Relaxed structures: ZnIn2Se4

In ZnIn2Se4, a fraction x of the In atoms was replaced by Ga. Every composition used one cell of 7 atoms with 2 of these sites, and the atoms and the lattice relaxed.

ZnIn2Se4 (I-42m), relaxed in WC (GPAW):
{"group": "I-42m", "cell": {"a": 5.733, "c": 11.256}, "sites": [["In", "4d", 0, 0.5, 0.25], ["Se", "8i", 0.2345, 0.2345, 0.6058], ["Zn", "2a", 0, 0, 0]]}

ZnIn2Se4 (I-42m), relaxed in N12 (VASP):
{"group": "I-42m", "cell": {"a": 5.777, "c": 11.395}, "sites": [["In", "4d", 0, 0.5, 0.25], ["Se", "8i", 0.2404, 0.2404, 0.6098], ["Zn", "2a", 0, 0, 0]]}

ZnIn2Se4 (I-42m), relaxed in r2SCAN+D3(BJ)-ATM (our DFT code):
{"group": "I-42m", "cell": {"a": 5.775, "c": 11.365}, "sites": [["In", "4d", 0, 0.5, 0.25], ["Se", "8i", 0.2391, 0.2391, 0.6088], ["Zn", "2a", 0, 0, 0]]}

ZnInGaSe4 (I-4), relaxed in r2SCAN (our DFT code):
{"group": "I-4", "cell": {"a": 5.643, "c": 11.313}, "sites": [["Ga", "2d", 0, 0.5, 0.75], ["In", "2c", 0, 0.5, 0.25], ["Se", "8g", 0.2233, 0.2522, 0.6148], ["Zn", "2a", 0, 0, 0]]}

ZnInGaSe4 (I-4), relaxed in PBEsol (our DFT code):
{"group": "I-4", "cell": {"a": 5.592, "c": 11.156}, "sites": [["Ga", "2d", 0, 0.5, 0.75], ["In", "2c", 0, 0.5, 0.25], ["Se", "8g", 0.2184, 0.2469, 0.6115], ["Zn", "2a", 0, 0, 0]]}

ZnInGaSe4 (I-4), relaxed in WC (GPAW):
{"group": "I-4", "cell": {"a": 5.591, "c": 11.146}, "sites": [["Ga", "2d", 0, 0.5, 0.75], ["In", "2c", 0, 0.5, 0.25], ["Se", "8g", 0.2185, 0.245, 0.6107], ["Zn", "2a", 0, 0, 0]]}

ZnInGaSe4 (I-4), relaxed in N12 (VASP):
{"group": "I-4", "cell": {"a": 5.613, "c": 11.271}, "sites": [["Ga", "2d", 0, 0.5, 0.75], ["In", "2c", 0, 0.5, 0.25], ["Se", "8g", 0.2227, 0.2508, 0.6145], ["Zn", "2a", 0, 0, 0]]}

ZnInGaSe4 (I-4), relaxed in r2SCAN+D3(BJ)-ATM (our DFT code):
{"group": "I-4", "cell": {"a": 5.614, "c": 11.236}, "sites": [["Ga", "2d", 0, 0.5, 0.75], ["In", "2c", 0, 0.5, 0.25], ["Se", "8g", 0.2216, 0.2505, 0.6139], ["Zn", "2a", 0, 0, 0]]}

ZnGa2Se4 (I-42m), relaxed in WC (GPAW):
{"group": "I-42m", "cell": {"a": 5.438, "c": 11.106}, "sites": [["Ga", "4d", 0, 0.5, 0.25], ["Se", "8i", 0.2292, 0.2292, 0.6156], ["Zn", "2a", 0, 0, 0]]}

ZnGa2Se4 (I-42m), relaxed in N12 (VASP):
{"group": "I-42m", "cell": {"a": 5.439, "c": 11.226}, "sites": [["Ga", "4d", 0, 0.5, 0.25], ["Se", "8i", 0.2334, 0.2334, 0.6193], ["Zn", "2a", 0, 0, 0]]}
